Relaxed structures: GaB2P3

In GaB2P3, one Ga atom in 4 was replaced by Zn, Ge or Sn. All runs used one cell of 24 atoms, in which the atoms and the lattice relaxed.

GaB2P3 (P21), relaxed in PBE (VASP):
{"group": "P2_1", "cell": {"a": 3.383, "b": 5.657, "c": 9.189, "beta": 100.59}, "sites": [["B", "2a", 0.1231, 0.4985, 0.2458], ["B", "2a", 0.2263, 0.0037, 0.4525], ["Ga", "2a", 0.4437, 0.498, 0.8881], ["P", "2a", 0.127, 0.1484, 0.2534], ["P", "2a", 0.2241, 0.6322, 0.448], ["P", "2a", 0.4289, 0.0941, 0.8583]]}

Zn substituting for Ga in GaB2P3 (P21), 1 in 4, relaxed in PBE (VASP):
24
Lattice="-3.3008 0.0009 5.6699 -3.3017 -0.0011 -5.6705 -1.651 -9.1352 -0.0017" pbc="T T T"
P -3.259 -2.35 -3.687
P -4.957 -5.04 -3.595
B -3.302 -4.131 -2.864
B -4.949 -6.859 -2.84
Ga -4.951 -1.017 -2.823
P -4.948 -6.792 -0.862
P -6.603 -4.088 -0.764
P -3.302 -4.087 -0.764
P -4.953 -1.302 -0.536
P -1.651 -1.314 -0.542
Ga -3.302 -8.178 0.026
Ga -6.603 -8.147 0.05
B -4.951 -5.007 -0.023
B -1.652 -5.005 -0.021
B -6.61 -2.269 0.017
B -3.298 -2.267 0.017
P -3.345 -2.341 1.983
P -4.946 -5.042 2.076
P -6.603 -7.835 2.32
P -3.3 -7.838 2.307
B -4.954 -6.861 2.832
B -3.299 -4.121 2.805
Zn -4.954 -0.945 2.884
P -4.954 -6.79 4.81

Ge substituting for Ga in GaB2P3 (P21), 1 in 4, relaxed in PBE (VASP):
24
Lattice="-3.3736 -0.0108 5.5948 -3.3767 -0.0108 -5.5967 -1.7165 -9.162 -0.0005" pbc="T T T"
P -3.424 -2.384 -3.617
P -5.086 -5.088 -3.539
B -5.099 -6.912 -2.789
B -3.397 -4.182 -2.807
Ga -5.07 -1.007 -2.766
P -5.097 -6.818 -0.821
P -6.76 -4.12 -0.737
P -3.391 -4.115 -0.734
P -5.074 -1.296 -0.478
P -1.699 -1.304 -0.547
Ga -6.773 -8.133 0.008
Ga -3.399 -8.133 -0.038
B -5.08 -5.02 -0.015
B -1.702 -5.009 -0.016
B -6.762 -2.284 -0.003
B -3.382 -2.276 -0.006
P -3.319 -2.39 1.973
P -5.08 -5.075 2.06
P -3.394 -7.871 2.259
P -6.769 -7.835 2.292
Ge -5.058 -1.076 2.719
B -5.072 -6.906 2.807
B -3.383 -4.173 2.787
P -5.081 -6.819 4.775

Sn substituting for Ga in GaB2P3 (P21), 1 in 4, relaxed in PBE (VASP):
24
Lattice="-3.3876 -0.0562 5.6384 -3.3905 -0.0529 -5.6402 -1.8414 -9.2701 0.0022" pbc="T T T"
P -3.626 -2.554 -3.68
P -5.164 -5.208 -3.565
B -5.154 -7.022 -2.81
B -3.467 -4.304 -2.829
Ga -5.216 -1.103 -2.794
P -5.146 -6.945 -0.833
P -6.839 -4.259 -0.749
P -3.45 -4.203 -0.742
P -5.141 -1.391 -0.485
P -1.749 -1.33 -0.436
Ga -6.829 -8.297 -0.039
Ga -3.445 -8.239 0.008
B -5.14 -5.138 -0.018
B -1.755 -5.092 -0.017
B -6.842 -2.427 -0.001
B -3.446 -2.357 0.005
P -3.442 -2.475 1.983
P -5.134 -5.184 2.074
P -6.803 -7.872 2.244
P -3.432 -7.998 2.306
B -5.106 -7.007 2.831
B -3.454 -4.254 2.808
Sn -5.28 -1.048 2.757
P -5.152 -6.951 4.806
